Relaxed structures: Ag2CdGeS4

In Ag2CdGeS4, every Ag atom was replaced by Li, Na or Au. Each began in the structure of Ag2CdGeS4, and the atoms and the lattice relaxed within its symmetry.

Ag2CdGeS4 (I-42m), relaxed in PBEsol (GPAW):
{"group": "I-42m", "cell": {"a": 5.578, "c": 11.479}, "sites": [["Ag", "4d", 0, 0.5, 0.25], ["Cd", "2a", 0, 0, 0], ["Ge", "2b", 0, 0, 0.5], ["S", "8i", 0.2277, 0.2277, 0.6183]]}

Ag2CdGeS4 (I-42m), relaxed in AM05 (VASP):
{"group": "I-42m", "cell": {"a": 5.606, "c": 11.502}, "sites": [["Ag", "4d", 0, 0.5, 0.25], ["Cd", "2a", 0, 0, 0], ["Ge", "2b", 0, 0, 0.5], ["S", "8i", 0.227, 0.227, 0.6184]]}

Ag2CdGeS4 (I-42m), relaxed in vdW-DF3-opt2 (Quantum ESPRESSO):
{"group": "I-42m", "cell": {"a": 5.619, "c": 11.629}, "sites": [["Ag", "4d", 0, 0.5, 0.25], ["Cd", "2a", 0, 0, 0], ["Ge", "2b", 0, 0, 0.5], ["S", "8i", 0.2262, 0.2262, 0.6174]]}

Li2CdGeS4 (I-42m), relaxed in AM05 (VASP):
{"group": "I-42m", "cell": {"a": 5.519, "c": 11.17}, "sites": [["Cd", "2a", 0, 0, 0], ["Ge", "2b", 0, 0, 0.5], ["Li", "4d", 0, 0.5, 0.25], ["S", "8i", 0.2258, 0.2258, 0.6235]]}

Li2CdGeS4 (I-42m), relaxed in vdW-DF3-opt2 (Quantum ESPRESSO):
{"group": "I-42m", "cell": {"a": 5.536, "c": 10.937}, "sites": [["Cd", "2a", 0, 0, 0], ["Ge", "2b", 0, 0, 0.5], ["Li", "4d", 0, 0.5, 0.25], ["S", "8i", 0.2249, 0.2249, 0.6268]]}

Li2CdGeS4 (I-42m), relaxed in r2SCAN (VASP):
{"group": "I-42m", "cell": {"a": 5.536, "c": 11.03}, "sites": [["Cd", "2a", 0, 0, 0], ["Ge", "2b", 0, 0, 0.5], ["Li", "4d", 0, 0.5, 0.25], ["S", "8i", 0.2236, 0.2236, 0.6244]]}

Li2CdGeS4 (I-42m), relaxed in HSE06 (VASP):
{"group": "I-42m", "cell": {"a": 5.536, "c": 11.063}, "sites": [["Cd", "2a", 0, 0, 0], ["Ge", "2b", 0, 0, 0.5], ["Li", "4d", 0, 0.5, 0.25], ["S", "8i", 0.2233, 0.2233, 0.6237]]}

Na2CdGeS4 (I-42m), relaxed in AM05 (VASP):
{"group": "I-42m", "cell": {"a": 5.57, "c": 12.999}, "sites": [["Cd", "2a", 0, 0, 0], ["Ge", "2b", 0, 0, 0.5], ["Na", "4d", 0, 0.5, 0.25], ["S", "8i", 0.225, 0.225, 0.6051]]}

Na2CdGeS4 (I-42m), relaxed in vdW-DF3-opt2 (Quantum ESPRESSO):
{"group": "I-42m", "cell": {"a": 5.565, "c": 12.906}, "sites": [["Cd", "2a", 0, 0, 0], ["Ge", "2b", 0, 0, 0.5], ["Na", "4d", 0, 0.5, 0.25], ["S", "8i", 0.2242, 0.2242, 0.607]]}

Na2CdGeS4 (I-42m), relaxed in r2SCAN (VASP):
{"group": "I-42m", "cell": {"a": 5.578, "c": 12.85}, "sites": [["Cd", "2a", 0, 0, 0], ["Ge", "2b", 0, 0, 0.5], ["Na", "4d", 0, 0.5, 0.25], ["S", "8i", 0.2229, 0.2229, 0.6061]]}

Na2CdGeS4 (I-42m), relaxed in HSE06 (VASP):
{"group": "I-42m", "cell": {"a": 5.59, "c": 12.908}, "sites": [["Cd", "2a", 0, 0, 0], ["Ge", "2b", 0, 0, 0.5], ["Na", "4d", 0, 0.5, 0.25], ["S", "8i", 0.2225, 0.2225, 0.6051]]}

Au2CdGeS4 (I-42m), unstable to distortion according to a learned potential, relaxed in AM05 (VASP):
{"group": "I-42m", "cell": {"a": 5.651, "c": 11.183}, "sites": [["Au", "4d", 0, 0.5, 0.25], ["Cd", "2a", 0, 0, 0], ["Ge", "2b", 0, 0, 0.5], ["S", "8i", 0.2284, 0.2284, 0.6219]]}

Au2CdGeS4 (I-42m), unstable to distortion according to a learned potential, relaxed in vdW-DF3-opt2 (Quantum ESPRESSO):
{"group": "I-42m", "cell": {"a": 5.672, "c": 11.323}, "sites": [["Au", "4d", 0, 0.5, 0.25], ["Cd", "2a", 0, 0, 0], ["Ge", "2b", 0, 0, 0.5], ["S", "8i", 0.2277, 0.2277, 0.6204]]}

Au2CdGeS4 (I-42m), unstable to distortion according to a learned potential, relaxed in r2SCAN (VASP):
{"group": "I-42m", "cell": {"a": 5.666, "c": 11.274}, "sites": [["Au", "4d", 0, 0.5, 0.25], ["Cd", "2a", 0, 0, 0], ["Ge", "2b", 0, 0, 0.5], ["S", "8i", 0.2257, 0.2257, 0.6192]]}

Au2CdGeS4 (I-42m), unstable to distortion according to a learned potential, relaxed in HSE06 (VASP):
{"group": "I-42m", "cell": {"a": 5.656, "c": 11.333}, "sites": [["Au", "4d", 0, 0.5, 0.25], ["Cd", "2a", 0, 0, 0], ["Ge", "2b", 0, 0, 0.5], ["S", "8i", 0.2247, 0.2247, 0.6177]]}

Au2CdGeS4 (I-42m), held on the lattice of Ag2CdGeS4, relaxed in PBEsol (GPAW):
{"group": "I-42m", "cell": {"a": 5.578, "c": 11.479}, "sites": [["Au", "4d", 0, 0.5, 0.25], ["Cd", "2a", 0, 0, 0], ["Ge", "2b", 0, 0, 0.5], ["S", "8i", 0.2291, 0.2291, 0.6201]]}

Au2CdGeS4 (I-42m), held on the lattice of Ag2CdGeS4, relaxed in AM05 (VASP):
{"group": "I-42m", "cell": {"a": 5.606, "c": 11.501}, "sites": [["Au", "4d", 0, 0.5, 0.25], ["Cd", "2a", 0, 0, 0], ["Ge", "2b", 0, 0, 0.5], ["S", "8i", 0.2285, 0.2285, 0.6214]]}

Au2CdGeS4 (I-42m), held on the lattice of Ag2CdGeS4, relaxed in vdW-DF3-opt2 (Quantum ESPRESSO):
{"group": "I-42m", "cell": {"a": 5.619, "c": 11.629}, "sites": [["Au", "4d", 0, 0.5, 0.25], ["Cd", "2a", 0, 0, 0], ["Ge", "2b", 0, 0, 0.5], ["S", "8i", 0.2279, 0.2279, 0.6199]]}

Au2CdGeS4 (I-42m), held on the lattice of Ag2CdGeS4, relaxed in r2SCAN (VASP):
{"group": "I-42m", "cell": {"a": 5.613, "c": 11.684}, "sites": [["Au", "4d", 0, 0.5, 0.25], ["Cd", "2a", 0, 0, 0], ["Ge", "2b", 0, 0, 0.5], ["S", "8i", 0.2258, 0.2258, 0.6184]]}

Au2CdGeS4 (I-42m), held on the lattice of Ag2CdGeS4, relaxed in HSE06 (VASP):
{"group": "I-42m", "cell": {"a": 5.617, "c": 11.782}, "sites": [["Au", "4d", 0, 0.5, 0.25], ["Cd", "2a", 0, 0, 0], ["Ge", "2b", 0, 0, 0.5], ["S", "8i", 0.2245, 0.2245, 0.6165]]}
